Crystal record: Ge8SSe5Te2 (Pm)

The starting structure is that of GeSe (Pnma), with 1/4 of the Se replaced by Te and 1/8 of the Se replaced by S in one ordered arrangement.

How was it computed?
The geometry is from rev-vdW-DF2 (VASP, 500 eV cutoff) under symmetry constraints. Single-point runs followed with the hybrid PBE0@PBE (GPAW) and r2SCAN (GPAW).

Computing times, on virtual CPUs of a shared server
Method | k-points | One run
rev-vdW-DF2 (VASP) | 7×8×2 | not given
r2SCAN (GPAW) | 7×8×2 | 16 min on 8 CPUs
PBE0@PBE (GPAW) | 4×5×1 | 2.6 min on 4 CPUs
One run is the wall time to compute the 16-atom cell from scratch, at fixed geometry with those k-points, plus any analysis of its bands, orbitals and charges, which differs between methods.

The PBE0@PBE k-mesh misses a band edge, which was reached by a step of 0.13 eV along the rev-vdW-DF2 bands. Spin-orbit coupling is left out of the properties listed below, though the crystal holds Te. The formation energy's elemental references include the S8 molecule. In rev-vdW-DF2, the conduction edge lies off the points of symmetry and was only roughly located, which at times puts the electron mass 10% or more off.

Where are the atoms?
The crystal is monoclinic (Pm). Its primitive cell in fractional coordinates:
a, b, c = 4.463, 3.943, 22.177 Å; α, β, γ = 90°, 90.01°, 90°
S 0.5117 0.5 0.4225
Ge 0.1211 0.5 0.0669
Ge 0.8617 0 0.4359
Ge 0.6213 0 0.191
Ge 0.3994 0.5 0.3152
Ge 0.0573 0.5 0.5607
Ge 0.9314 0 0.9354
Ge 0.612 0 0.6915
Ge 0.3806 0.5 0.8062
Se 0.507 0 0.0768
Se 0.012 0 0.3235
Se 0.0068 0.5 0.1806
Se 0.9992 0 0.8198
Se 0.991 0.5 0.6762
Te 0.5007 0.5 0.9298
Te 0.4868 0 0.5678

What does the calculation predict?
Method | Band gap (eV) | Formation energy (eV/atom) | Volume per atom (Å³) | Harmonic-mean electron mass (m_e)
rev-vdW-DF2 | 0.42 | −0.204 | 24.39 | 0.221
PBE0@PBE | 1.26 | n/a | n/a | n/a
r2SCAN | 0.55 | n/a | n/a | 0.249

In rev-vdW-DF2 the gap is indirect; the valence edge is mainly Te p, Se p and Ge s; the conduction edge is mainly Ge p.